Relaxed structures: CoAsO4

The crystal structure of CoAsO4 was changed from P2/m to Pnc2 or C2/m. The composition was held, and the atoms and the lattice relaxed within each structure's symmetry.

CoAsO4 (P2/m), relaxed in rev-vdW-DF2 (VASP):
{"group": "P2/m", "cell": {"a": 4.513, "b": 2.866, "c": 4.9, "beta": 90.19}, "sites": [["As", "1b", 0, 0.5, 0], ["Co", "1c", 0, 0, 0.5], ["O", "2m", 0.2206, 0, 0.1678], ["O", "2n", 0.2063, 0.5, 0.6731]]}

CoAsO4 (P2/m), relaxed in vdW-DF2 (SIESTA):
{"group": "P2/m", "cell": {"a": 4.554, "b": 2.983, "c": 5.088, "beta": 90.35}, "sites": [["As", "1f", 0, 0.5, 0.5], ["Co", "1a", 0, 0, 0], ["O", "2m", 0.226, 0, 0.3264], ["O", "2n", 0.211, 0.5, 0.8353]]}

CoAsO4 (Pnc2), relaxed in rev-vdW-DF2 (VASP) (doubtful: two programs disagree under rev-vdW-DF2):
{"group": "Pnc2", "cell": {"a": 4.758, "b": 4.284, "c": 5.312}, "sites": [["As", "2b", 0.5, 0, 0.2996], ["Co", "2a", 0, 0, 0.9993], ["O", "4c", 0.1795, 0.2337, 0.2519], ["O", "4c", 0.3293, 0.7399, 0.536]]}

CoAsO4 (C2/m), relaxed in r2SCAN+rVV10 (VASP):
{"group": "C2/m", "cell": {"a": 10.089, "b": 2.829, "c": 4.851, "beta": 118.14}, "sites": [["As", "2d", 0, 0.5, 0.5], ["Co", "2a", 0, 0, 0], ["O", "4i", 0.1038, 0.5, 0.2801], ["O", "4i", 0.1104, 0, 0.7706]]}

CoAsO4 (C2/m), relaxed in rev-vdW-DF2 (VASP):
{"group": "C2/m", "cell": {"a": 10.197, "b": 2.866, "c": 4.903, "beta": 118.33}, "sites": [["As", "2d", 0, 0.5, 0.5], ["Co", "2a", 0, 0, 0], ["O", "4i", 0.1037, 0.5, 0.2748], ["O", "4i", 0.1108, 0, 0.7765]]}

CoAsO4 (C2/m), relaxed in vdW-DF2 (SIESTA):
{"group": "C2/m", "cell": {"a": 10.386, "b": 2.983, "c": 5.09, "beta": 118.89}, "sites": [["As", "2d", 0, 0.5, 0.5], ["Co", "2a", 0, 0, 0], ["O", "4i", 0.1057, 0.5, 0.2699], ["O", "4i", 0.113, 0, 0.7863]]}
